Relaxed structures: ScCuGa2

In ScCuGa2, every Sc atom was replaced by Ti or Hf. Each began in the structure of ScCuGa2, and the atoms and the lattice relaxed within its symmetry.

ScCuGa2 (Cmcm), relaxed in PBEsol (our DFT code):
{"group": "Cmcm", "cell": {"a": 4.077, "b": 9.642, "c": 6.342}, "sites": [["Cu", "4c", 0, 0.2044, 0.25], ["Ga", "8f", 0, 0.3715, 0.5488], ["Sc", "4c", 0, 0.0823, 0.75]]}

ScCuGa2 (Cmcm), relaxed in BEEF-vdW (VASP):
{"group": "Cmcm", "cell": {"a": 4.159, "b": 9.868, "c": 6.453}, "sites": [["Cu", "4c", 0, 0.2037, 0.25], ["Ga", "8f", 0, 0.3724, 0.548], ["Sc", "4c", 0, 0.0824, 0.75]]}

ScCuGa2 (Cmcm), relaxed in r2SCAN+SOC (our DFT code):
{"group": "Cmcm", "cell": {"a": 4.102, "b": 9.7, "c": 6.378}, "sites": [["Cu", "4c", 0, 0.2053, 0.25], ["Ga", "8f", 0, 0.3717, 0.5497], ["Sc", "4c", 0, 0.0824, 0.75]]}

ScCuGa2 (Cmcm), relaxed in HSE06 (our DFT code):
{"group": "Cmcm", "cell": {"a": 4.133, "b": 9.769, "c": 6.408}, "sites": [["Cu", "4c", 0, 0.2052, 0.25], ["Ga", "8f", 0, 0.3724, 0.5492], ["Sc", "4c", 0, 0.0828, 0.75]]}

ScCuGa2 (Cmcm), relaxed in HSE12 (our DFT code):
{"group": "Cmcm", "cell": {"a": 4.131, "b": 9.754, "c": 6.4}, "sites": [["Cu", "4c", 0, 0.2054, 0.25], ["Ga", "8f", 0, 0.3726, 0.5494], ["Sc", "4c", 0, 0.0831, 0.75]]}

ScCuGa2 (Cmcm), relaxed in LDA (SIESTA):
{"group": "Cmcm", "cell": {"a": 4.045, "b": 9.531, "c": 6.271}, "sites": [["Cu", "4c", 0, 0.2033, 0.25], ["Ga", "8f", 0, 0.3721, 0.5482], ["Sc", "4c", 0, 0.0838, 0.75]]}

TiCuGa2 (Cmcm), relaxed in PBEsol (our DFT code):
{"group": "Cmcm", "cell": {"a": 3.84, "b": 9.662, "c": 6.237}, "sites": [["Cu", "4c", 0, 0.211, 0.25], ["Ga", "8f", 0, 0.3752, 0.5468], ["Ti", "4c", 0, 0.0713, 0.75]]}

TiCuGa2 (Cmcm), relaxed in BEEF-vdW (VASP):
{"group": "Cmcm", "cell": {"a": 3.898, "b": 9.927, "c": 6.338}, "sites": [["Cu", "4c", 0, 0.2118, 0.25], ["Ga", "8f", 0, 0.3763, 0.5461], ["Ti", "4c", 0, 0.0693, 0.75]]}

TiCuGa2 (Cmcm), relaxed in r2SCAN+SOC (our DFT code):
{"group": "Cmcm", "cell": {"a": 3.864, "b": 9.719, "c": 6.251}, "sites": [["Cu", "4c", 0, 0.211, 0.25], ["Ga", "8f", 0, 0.3756, 0.5472], ["Ti", "4c", 0, 0.0718, 0.75]]}

TiCuGa2 (Cmcm), relaxed in HSE06 (our DFT code):
{"group": "Cmcm", "cell": {"a": 3.884, "b": 9.822, "c": 6.231}, "sites": [["Cu", "4c", 0, 0.207, 0.25], ["Ga", "8f", 0, 0.3761, 0.5444], ["Ti", "4c", 0, 0.0737, 0.75]]}

TiCuGa2 (Cmcm), relaxed in HSE12 (our DFT code):
{"group": "Cmcm", "cell": {"a": 3.895, "b": 9.819, "c": 6.19}, "sites": [["Cu", "4c", 0, 0.2033, 0.25], ["Ga", "8f", 0, 0.3757, 0.5424], ["Ti", "4c", 0, 0.0768, 0.75]]}

TiCuGa2 (Cmcm), relaxed in LDA (SIESTA):
{"group": "Cmcm", "cell": {"a": 3.811, "b": 9.58, "c": 6.178}, "sites": [["Cu", "4c", 0, 0.21, 0.25], ["Ga", "8f", 0, 0.3754, 0.5463], ["Ti", "4c", 0, 0.0721, 0.75]]}

HfCuGa2 (Cmcm), relaxed in BEEF-vdW (VASP):
{"group": "Cmcm", "cell": {"a": 4.02, "b": 10.058, "c": 6.433}, "sites": [["Cu", "4c", 0, 0.2118, 0.25], ["Ga", "8f", 0, 0.3756, 0.5506], ["Hf", "4c", 0, 0.0722, 0.75]]}

HfCuGa2 (Cmcm), relaxed in r2SCAN+SOC (our DFT code):
{"group": "Cmcm", "cell": {"a": 3.974, "b": 9.894, "c": 6.359}, "sites": [["Cu", "4c", 0, 0.2121, 0.25], ["Ga", "8f", 0, 0.3753, 0.5519], ["Hf", "4c", 0, 0.0734, 0.75]]}

HfCuGa2 (Cmcm), relaxed in HSE12 (our DFT code):
{"group": "Cmcm", "cell": {"a": 4.0, "b": 9.972, "c": 6.38}, "sites": [["Cu", "4c", 0, 0.2112, 0.25], ["Ga", "8f", 0, 0.376, 0.5517], ["Hf", "4c", 0, 0.0735, 0.75]]}

HfCuGa2 (Cmcm), relaxed in LDA (SIESTA):
{"group": "Cmcm", "cell": {"a": 3.929, "b": 9.716, "c": 6.275}, "sites": [["Cu", "4c", 0, 0.2094, 0.25], ["Ga", "8f", 0, 0.3751, 0.5505], ["Hf", "4c", 0, 0.0755, 0.75]]}

TiCuGa2 (Cmcm), held on the lattice of ScCuGa2, relaxed in r2SCAN (our DFT code):
{"group": "Cmcm", "cell": {"a": 4.103, "b": 9.7, "c": 6.378}, "sites": [["Cu", "4c", 0, 0.2036, 0.25], ["Ga", "8f", 0, 0.3732, 0.5461], ["Ti", "4c", 0, 0.0788, 0.75]]}

TiCuGa2 (Cmcm), held on the lattice of ScCuGa2, relaxed in PBEsol (our DFT code):
{"group": "Cmcm", "cell": {"a": 4.077, "b": 9.642, "c": 6.342}, "sites": [["Cu", "4c", 0, 0.2031, 0.25], ["Ga", "8f", 0, 0.3728, 0.5457], ["Ti", "4c", 0, 0.0786, 0.75]]}

TiCuGa2 (Cmcm), held on the lattice of ScCuGa2, relaxed in BEEF-vdW (VASP):
{"group": "Cmcm", "cell": {"a": 4.159, "b": 9.869, "c": 6.453}, "sites": [["Cu", "4c", 0, 0.201, 0.25], ["Ga", "8f", 0, 0.3734, 0.5439], ["Ti", "4c", 0, 0.0792, 0.75]]}

TiCuGa2 (Cmcm), held on the lattice of ScCuGa2, relaxed in r2SCAN+SOC (our DFT code):
{"group": "Cmcm", "cell": {"a": 4.102, "b": 9.7, "c": 6.378}, "sites": [["Cu", "4c", 0, 0.2035, 0.25], ["Ga", "8f", 0, 0.3733, 0.546], ["Ti", "4c", 0, 0.079, 0.75]]}

TiCuGa2 (Cmcm), held on the lattice of ScCuGa2, relaxed in HSE06 (our DFT code):
{"group": "Cmcm", "cell": {"a": 4.133, "b": 9.769, "c": 6.408}, "sites": [["Cu", "4c", 0, 0.1975, 0.25], ["Ga", "8f", 0, 0.373, 0.5422], ["Ti", "4c", 0, 0.0836, 0.75]]}

TiCuGa2 (Cmcm), held on the lattice of ScCuGa2, relaxed in HSE12 (our DFT code):
{"group": "Cmcm", "cell": {"a": 4.132, "b": 9.754, "c": 6.4}, "sites": [["Cu", "4c", 0, 0.1953, 0.25], ["Ga", "8f", 0, 0.3726, 0.5406], ["Ti", "4c", 0, 0.0861, 0.75]]}

TiCuGa2 (Cmcm), held on the lattice of ScCuGa2, relaxed in LDA (SIESTA):
{"group": "Cmcm", "cell": {"a": 4.045, "b": 9.531, "c": 6.271}, "sites": [["Cu", "4c", 0, 0.2014, 0.25], ["Ga", "8f", 0, 0.3731, 0.5451], ["Ti", "4c", 0, 0.0799, 0.75]]}
